Relaxed structures: Nb2W2Mo

The amount of Zr in Nb2W2Mo was varied, by putting it in place of one Nb atom (8-fold site) in cells of 25, 15 and 10 atoms. In each cell the atoms and the lattice relaxed.

Nb2W2Mo (Cm), relaxed in r2SCAN (VASP):
{"group": "Cm", "cell": {"a": 10.163, "b": 3.204, "c": 7.19, "beta": 134.9}, "sites": [["Mo", "2a", 0.0964, 0.5, 0.3944], ["Nb", "2a", 0.2015, 0, 0.8], ["Nb", "2a", 0.3964, 0, 0.598], ["W", "2a", 0.0055, 0, 0.0085], ["W", "2a", 0.3002, 0.5, 0.1991]]}

Nb2W2Mo (Cm), relaxed in PBEsol (VASP):
{"group": "Cm", "cell": {"a": 10.089, "b": 3.183, "c": 7.14, "beta": 134.93}, "sites": [["Mo", "2a", 0.097, 0.5, 0.3952], ["Nb", "2a", 0.2011, 0, 0.7999], ["Nb", "2a", 0.3969, 0, 0.5981], ["W", "2a", 0.0046, 0, 0.0076], ["W", "2a", 0.3003, 0.5, 0.1992]]}

Zr substituting for Nb (8-fold site) in Nb2W2Mo (Cm), 10% Zr, relaxed in r2SCAN (VASP):
25
Lattice="5.1015 0 5.0854 5.11 0 -5.094 -0.0042 8.0334 5.0897" pbc="T T T"
Zr 6.146 0 -2.024
Nb 6.125 3.219 -2.028
Mo 3.096 0 -1.033
Mo 3.089 3.213 -1.026
W 10.169 0 0.005
W 5.051 1.625 0.034
W 5.057 4.821 0.003
Nb 7.154 0 0.988
Nb 2.057 1.62 0.966
Nb 7.16 3.216 0.987
W 4.092 0 2.044
W 9.17 1.623 2.03
W 4.088 3.212 2.035
W 4.064 6.41 2.034
Nb 6.126 1.609 3.064
Nb 6.12 4.814 3.062
Nb 1.02 6.425 3.068
Mo 3.116 1.623 4.068
Mo 3.085 4.82 4.064
Mo 8.221 6.41 4.064
W 5.052 3.212 5.093
W 5.047 6.408 5.124
Nb 7.155 4.818 6.076
Nb 2.053 6.413 6.056
W 4.084 4.822 7.125

Zr substituting for Nb (8-fold site) in Nb2W2Mo (Cm), 10% Zr, relaxed in PBEsol (VASP):
25
Lattice="5.0647 0 5.0503 5.0731 0 -5.0588 -0.0042 7.9724 5.0545" pbc="T T T"
Zr 6.1 0 -2.013
Nb 6.082 3.195 -2.016
Mo 3.067 0 -1.021
Mo 3.064 3.189 -1.017
W 10.099 0 -0.001
W 5.021 1.611 0.027
W 5.026 4.784 0.001
Nb 7.103 0 0.986
Nb 2.041 1.607 0.966
Nb 7.107 3.191 0.983
W 4.063 0 2.028
W 9.105 1.61 2.016
W 4.058 3.188 2.022
W 4.036 6.363 2.021
Nb 6.082 1.597 3.04
Nb 6.077 4.777 3.038
Nb 1.013 6.376 3.044
Mo 3.087 1.61 4.042
Mo 3.06 4.784 4.038
Mo 8.156 6.363 4.038
W 5.021 3.188 5.055
W 5.016 6.361 5.082
Nb 7.103 4.782 6.038
Nb 2.037 6.366 6.02
W 4.053 4.785 7.077

Zr substituting for Nb (8-fold site) in Nb2W2Mo (Cm), 16.7% Zr, relaxed in r2SCAN (VASP):
15
Lattice="0.0124 4.8148 -5.1103 0.0124 -4.8148 -5.1103 -5.1207 4.8148 0.0125" pbc="T T T"
Nb -3.032 3.199 -9.241
W -1.022 1.62 -8.177
Nb -4.081 1.6 -7.129
Zr -4.065 4.815 -7.127
Mo -2.001 0 -6.14
Mo -1.979 3.195 -6.129
W -0.048 -1.62 -5.073
W -0.048 1.62 -5.073
W -0.033 4.815 -5.097
Nb -3.044 1.616 -4.131
Nb -3.055 4.815 -4.105
W -1.01 0 -3.053
W -1.035 3.195 -3.067
Nb -4.093 3.215 -2.019
Mo -1.992 1.619 -1.019

Zr substituting for Nb (8-fold site) in Nb2W2Mo (Cm), 16.7% Zr, relaxed in PBEsol (VASP):
15
Lattice="0.0073 4.7822 -5.0724 0.0073 -4.7822 -5.0724 -5.0823 4.7822 0.0073" pbc="T T T"
Nb -3.02 3.178 -9.171
W -1.021 1.607 -8.116
Nb -4.057 1.589 -7.083
Zr -4.042 4.782 -7.081
Mo -1.997 0 -6.093
Mo -1.976 3.174 -6.084
W -0.034 4.782 -5.063
W -0.047 -1.608 -5.041
W -0.047 1.608 -5.041
Nb -3.027 1.605 -4.099
Nb -3.036 4.782 -4.074
W -1.004 0 -3.032
W -1.029 3.175 -3.043
Nb -4.064 3.193 -2.01
Mo -1.983 1.608 -1.011

Zr substituting for Nb (8-fold site) in Nb2W2Mo (Cm), 25% Zr, relaxed in r2SCAN (VASP):
10
Lattice="0.0227 -1.6158 -5.119 -5.1301 1.6132 0.0236 -0.0026 6.4446 0.0058" pbc="T T T"
W -0.043 1.592 -5.079
W -0.039 4.844 -5.069
Nb -3.042 1.621 -4.129
Nb -3.048 4.819 -4.128
W -1.029 0.014 -3.067
W -1.033 3.204 -3.064
Nb -4.1 3.222 -2.013
Zr -4.081 6.444 -2.004
Mo -1.994 1.627 -1.019
Mo -1.991 4.817 -1.015

Zr substituting for Nb (8-fold site) in Nb2W2Mo (Cm), 25% Zr, relaxed in PBEsol (VASP):
10
Lattice="0.0154 -1.6029 -5.081 -5.0929 1.6003 0.0163 -0.0021 6.3947 0.0054" pbc="T T T"
W -0.043 1.581 -5.046
W -0.04 4.805 -5.04
Nb -3.027 1.607 -4.099
Nb -3.031 4.783 -4.095
W -1.023 0.012 -3.046
W -1.028 3.181 -3.041
Nb -4.072 3.197 -2.006
Zr -4.056 6.394 -1.998
Mo -1.986 1.612 -1.013
Mo -1.985 4.781 -1.007
